Relaxed structures: NdSeF

One point defect at a time was put into NdSeF: Se vacancy; Nd vacancy; Cu interstitial. The perfect cell has 24 atoms. Its lattice was held, and the atoms relaxed.

NdSeF (P4/nmm), spin-polarized, relaxed in r2SCAN:
{"group": "P4/nmm", "origin": 2, "cell": {"a": 4.028, "c": 7.212}, "sites": [["F", "2a", 0.25, 0.75, 0], ["Nd", "2c", 0.25, 0.25, 0.2138], ["Se", "2c", 0.25, 0.25, 0.6474]]}
